Sc4NiZnAlGa (R3m)

This crystal was built from Sc4CoZnGa2 (R-3m) by making a 1 + 1 superlattice of Ga and Al (0001) planes ({111} on the underlying cubic axes), then replacing Co by Ni.

We optimised the atoms and lattice with plane-wave r2SCAN in VASP, keeping the symmetry. We then ran rev-vdW-DF2 (VASP) on the result. For comparison we relaxed it with PBEsol (GPAW) and the machine-learned potential PET-OMat-S.

Computing times, on virtual CPUs of a shared Intel Xeon server
Method | k-points | One run
r2SCAN (VASP) | 9×9×9 | not given
r2SCAN (GPAW) | 9×9×9 | 41 min on 8 CPUs
PBEsol (GPAW) | 9×9×9 | 12 min on 8 CPUs
rev-vdW-DF2 (VASP) | 9×9×9 | not given
MVS (VASP) | 9×9×9 | not given
PET-OMat-S | n/a | under 1 s on 1 CPU
One run is the wall time to compute the 8-atom cell from scratch, at fixed geometry with those k-points, plus any analysis of its bands, orbitals and charges, which differs between methods.

The properties listed below are for a state with no moment on Ni. The density of states is a broadened average over interpolated bands, and can be 20% or more from the value at the Fermi level itself.

Method | Formation energy (eV/atom) | Volume per atom (Å³) | Density of states at E_F (states/eV per atom)
r2SCAN | −0.517 | 18.16 | 0.55
PBEsol | −0.496 | 17.66 | 0.63
PET-OMat-S | −0.480 | 18.37 | n/a
rev-vdW-DF2 | n/a | n/a | 0.66

It has no band gap in r2SCAN, and the states at the Fermi level are mainly Sc d and Ni d.

At 0 K, PET-OMat-S finds it unstable against strain.

data_Sc4NiZnAlGa
_symmetry_space_group_name_H-M 'R3m'
_symmetry_Int_Tables_number 160
_cell_length_a 4.673
_cell_length_b 4.673
_cell_length_c 23.045
_cell_angle_alpha 90
_cell_angle_beta 90
_cell_angle_gamma 120
loop_
_atom_site_label
_atom_site_fract_x
_atom_site_fract_y
_atom_site_fract_z
Sc1 0 0 0.1211
Sc2 0 0 0.877
Sc3 0 0 0.374
Sc4 0 0 0.6307
Ni1 0 0 0.9889
Zn1 0 0 0.5042
Al1 0 0 0.2503
Ga1 0 0 0.7538